Crystal record: Lu2Mn5Zn12 (R-3m)

The starting structure is that of Eu2Mn5Al12 (R-3m), with Eu replaced by Lu, and Al replaced by Zn.

VASP relaxed the atoms and the lattice in PBE, with PBE PAW potentials (Mn_pv, Zn, Lu_3), a 520 eV cutoff, Gaussian smearing of 0.1 eV and 4×4×4 k-points along the computed cell's own vectors. The spins are collinear and spin–orbit coupling is left out, so no moment has an orbital part. An atom's moment is the part within a sphere round it, so the atoms' moments needn't add up to the cell's. In a test, such moments on V to Ni lay typically 0.2 to 0.4 μB from measured ordered moments. In a test, a search of spin orders like the one below ended with antiparallel spins for three in four known antiferromagnets, and with parallel ones for seven in eight ferromagnets.

Computing times, on virtual CPUs of a shared Intel Xeon server
Method | k-points | Work | Runs | Total CPU time
PBE (VASP) | 4×4×4 | 1 cell of 19 atoms, relaxed | 16 | 19 h
A total includes any relaxation, mostly from another method's geometry, and further runs for band edges, spin states, other properties or references, whose cells and meshes can differ.

The PBE formation energy is against the pure elements, each relaxed by the same method, and has no fitted corrections. In a test on known compounds, such values lay typically 0.05 eV per atom from measured enthalpies, and over 0.18 in one case of ten. It doesn't show whether the crystal is stable against other compounds.

The crystal is trigonal, R-3m (No. 166, hexagonal axes), with a = 8.799 Å, c = 13.200 Å. These and the sites are of the conventional cell, and the computed one has 19 atoms.

Element | Site | Position | Spin moment in PBE (μB)
Mn | 9d | 0, 1/2, 1/2 | 2.78
Mn | 6c | 0, 0, 0.1007 | −2.95
Zn | 18f | 0, 0.2922, 0 | −0.03
Zn | 18h | 0.0010, 0.5005, 0.1476 | −0.01
Lu | 6c | 0, 0, 0.3241 | 0.01

Property | Method and value
Net spin moment of the 19-atom cell | PBE gives 2.29 μB
Formation energy | PBE gives −0.102 eV/atom
Volume | PBE gives 15.53 Å³ per atom

In PBE the state given has antiparallel spins that don't cancel, and no gap or one of under 0.1 eV. Its spins started with sizes of 4 μB on Mn. The crystal was first relaxed from a start with parallel spins, and two other patterns of signs were then tried at that geometry. The first state is the one given. The nearest other had antiparallel spins that don't cancel, with a net moment of 8.01 μB for this cell, and lay 69 meV per atom of Mn above it. An order that wasn't tried may lie lower. The relaxation kept the symmetry of the atoms and their starting spins. Any distortions of under 0.02 Å were then averaged out.